Crystal record: PdBi2S6 (C2/m)

PdBi2S6 was derived from PdSb2S6 (C2/m; itself made from Ta2PdSe6 by substitution) by replacing Sb by Bi.

How was it computed?
VASP relaxed the cell in rev-vdW-DF2, with PBE PAW potentials (S, Pd, Bi_d), a 450 eV cutoff, Gaussian smearing of 0.1 eV.

Computing times, on virtual CPUs of a shared server
Method | k-points | One run
rev-vdW-DF2 (VASP) | 9×9×9 | 2.7 min on 12 CPUs
r2SCAN (VASP) | 9×9×9 | 5.4 min on 16 CPUs
One run is the wall time to compute the 9-atom cell from scratch, at fixed geometry with those k-points, plus any analysis of its bands, orbitals and charges, which differs between methods.

The cell's proportions changed by 36% as it relaxed. A machine-learned potential finds that this structure, once disturbed, distorts and gains at least 9 meV per atom. Spin-orbit coupling is left out of the properties listed below, though the crystal holds Bi. The formation energy's elemental references include the S8 molecule.

What does the calculation predict?
Method | Band gap (eV) | Formation energy (eV/atom) | Volume per atom (Å³)
rev-vdW-DF2 | 0.05 | −0.310 | 23.50

The rev-vdW-DF2 gap is so narrow that the bands may be crossed or inverted.

Where are the atoms?
Monoclinic, C2/m (No. 12), with a = 9.327 Å, b = 4.556 Å, c = 10.130 Å, β = 100.7°
S 4i (0.759, 0, 0.0183), 4i (0.389, 0, 0.4653), 4i (0.068, 0, 0.2366)
Pd 2a (0, 0, 0)
Bi 4i (0.241, 0, 0.7036)

Bi has 7 S at 2.82 to 3.05 Å; Pd has 4 S at 2.29 to 2.36 Å.